Relaxed structures: Pd8AuSn6

Films of Pd8AuSn6 were cut with (0001), (11-20) or (10-11) faces. Each has the bulk's composition, and bare surfaces. Indices refer to the conventional cell of the ordered crystal (R-3). On the hexagonal axes of the simpler crystal in which Pd and Au aren't told apart, (0001) is of the type {0001} and (11-20) is of the type {10-10}. The in-plane lattice was held at the bulk's, and all atoms relaxed.

The (0001) surface of Pd8AuSn6 (R-3), 10.9 Å film, relaxed in PBEsol:
30
Lattice="7.7609 0 0 -3.8804 6.7211 0 0 0 21.8389" pbc="T T F"
Sn 5.256 0.096 6.586
Sn 1.336 2.121 6.586
Sn 5.049 4.504 6.586
Pd -1.267 2.321 7.151
Pd 2.504 4.463 7.151
Pd -1.237 6.658 7.151
Pd 0 0 8.17
Pd 3.88 2.24 8.192
Au 0 4.481 8.15
Pd 1.213 2.33 9.316
Pd -2.469 4.505 9.316
Pd 1.256 6.607 9.316
Sn 2.542 0.148 9.826
Sn 6.361 2.128 9.826
Sn 2.738 4.445 9.826
Sn 1.143 2.276 12.013
Sn -2.481 4.593 12.013
Sn 1.338 6.573 12.013
Pd 2.624 0.114 12.523
Pd 6.35 2.216 12.523
Pd 2.667 4.391 12.523
Pd 0 4.481 13.647
Pd 0 0 13.668
Au 3.88 2.24 13.689
Pd 5.117 0.063 14.688
Pd 1.377 2.258 14.688
Pd 5.147 4.4 14.688
Sn -1.169 2.217 15.252
Sn 2.545 4.6 15.252
Sn -1.376 6.625 15.252

The (11-20) surface of Pd8AuSn6 (R-3), 7.8 Å film, relaxed in PBEsol:
30
Lattice="7.0523 0 0 -1.4883 10.3804 0 0 0 19.7069" pbc="T T F"
Pd 0.875 0.601 6.601
Sn 3.163 2.05 6.599
Sn -0.15 6.01 6.744
Pd 5.025 4.085 6.84
Pd 2.159 7.649 7.068
Sn 4.248 9.354 7.06
Au 2.49 4.947 7.367
Pd 5.52 1.53 7.928
Pd -0.34 8.512 7.887
Sn 1.274 1.177 9.039
Pd 3.386 2.971 9.108
Pd 0.792 6.186 9.237
Sn 5.745 4.378 9.3
Sn 2.663 8.2 9.542
Pd 4.822 9.848 9.719
Pd 3.524 5.723 9.988
Sn 5.683 7.37 10.165
Sn 4.09 0.812 10.407
Pd 0.501 9.385 10.47
Pd 6.449 2.219 10.599
Sn 1.508 4.013 10.668
Pd 4.314 3.66 11.778
Pd 1.634 7.059 11.82
Au 0.292 0.243 12.34
Sn 4.098 6.216 12.647
Pd -0.866 7.922 12.639
Pd 4.81 1.106 12.867
Sn 1.444 9.56 12.963
Sn -0.381 3.141 13.107
Pd 1.907 4.59 13.106

The (10-11) surface of Pd8AuSn6 (R-3), 12.4 Å film, relaxed in PBEsol:
30
Lattice="7.0523 0 0 -2.782 6.4804 0 0 0 24.8989" pbc="T T F"
Sn 0.845 5.976 6.9
Pd -0.19 3.562 7.093
Pd 5.659 0.973 7.563
Sn 1.304 1.496 7.729
Sn 4.441 3.344 7.87
Pd 2.086 4.061 8.591
Au -0.331 5.217 9.302
Pd 3.294 1.53 9.548
Pd -0.509 2.438 9.785
Sn 2.589 6.377 9.975
Pd 4.324 4.394 10.416
Sn 1.134 0.594 10.89
Pd 0.722 5.845 11.786
Pd 4.633 2.018 11.888
Sn -0.126 3.376 12.254
Sn 2.908 4.085 12.645
Pd -1.851 5.443 13.011
Pd 2.06 1.616 13.113
Sn 4.43 0.387 14.009
Pd 5.51 3.067 14.482
Sn 0.193 1.084 14.924
Pd 3.291 5.023 15.114
Pd -0.512 5.931 15.351
Au 3.113 2.244 15.597
Pd 0.696 3.401 16.308
Sn -1.659 4.118 17.029
Sn 1.478 5.965 17.17
Pd 6.958 0.008 17.336
Pd 2.972 3.899 17.806
Sn 1.937 1.486 17.999
